Sr4Pb4Si3Ge (Pm)

This crystal was derived from SrMgSi (Pnma) by replacing Mg by Pb, then replacing 25% of the Si by Ge in an ordered pattern.

VASP relaxed the cell in r2SCAN, with PBE PAW potentials (Si, Ge_d, Sr_sv, Pb_d), a 500 eV cutoff, Gaussian smearing of 0.1 eV. That geometry also served for the hybrid HSE06 (VASP). A copy was also relaxed with PBEsol (VASP) and the machine-learned potential MACE-MPA-0.

Computing times, on virtual CPUs of a shared Intel Xeon server
Method | k-points | One run
r2SCAN (VASP) | 4×7×3 | 3.4 min on 6 CPUs
PBEsol (VASP) | 4×7×3 | 2.5 min on 4 CPUs
HSE06 (VASP) | 4×8×4 | 57 min on 16 CPUs
MACE-MPA-0 | n/a | under 1 s on 1 CPU
One run is the wall time to compute the 12-atom cell from scratch, at fixed geometry with those k-points, plus any analysis of its bands, orbitals and charges, which differs between methods. HSE06 (VASP) takes its exact exchange from every second k-point along each axis.

HSE06 tends to make a metal's bands too wide and its moments too large, so a GGA is often nearer to measurement. The density of states is a broadened average over interpolated bands, and can be 20% or more from the value at the Fermi level itself. The k-mesh alone can make changes of about 3% in the density of states, so its trend here is hardly resolved.

The crystal is monoclinic (Pm). Its primitive cell in fractional coordinates:
a, b, c = 7.64, 4.609, 9.888 Å; α, β, γ = 90°, 89.81°, 90°
Pb 0.6621 0.25 0.065
Pb 0.3372 0.75 0.9325
Pb 0.8381 0.75 0.5715
Pb 0.1656 0.25 0.4349
Ge 0.7794 0.25 0.3871
Si 0.2177 0.75 0.6096
Si 0.7181 0.75 0.8909
Si 0.2828 0.25 0.1069
Sr 0.5124 0.25 0.6855
Sr 0.4853 0.75 0.3161
Sr 0.9879 0.75 0.183
Sr 0.0133 0.25 0.817

Property | Method and value
Formation energy (eV/atom) | r2SCAN gives −0.304, PBEsol gives −0.285, MACE-MPA-0 gives −0.247
Volume per atom (Å³) | r2SCAN gives 29.01, PBEsol gives 27.86, MACE-MPA-0 gives 29.01
Bulk modulus (GPa) | MACE-MPA-0 gives 39
Density of states within 0.4 eV of E_F (states/eV per atom) | r2SCAN gives 0.50, HSE06 gives 0.39, PBEsol gives 0.54

It has no band gap in r2SCAN. It has none in HSE06 either.

At 0 K, MACE-MPA-0 finds no imaginary vibration in a supercell of 48 atoms.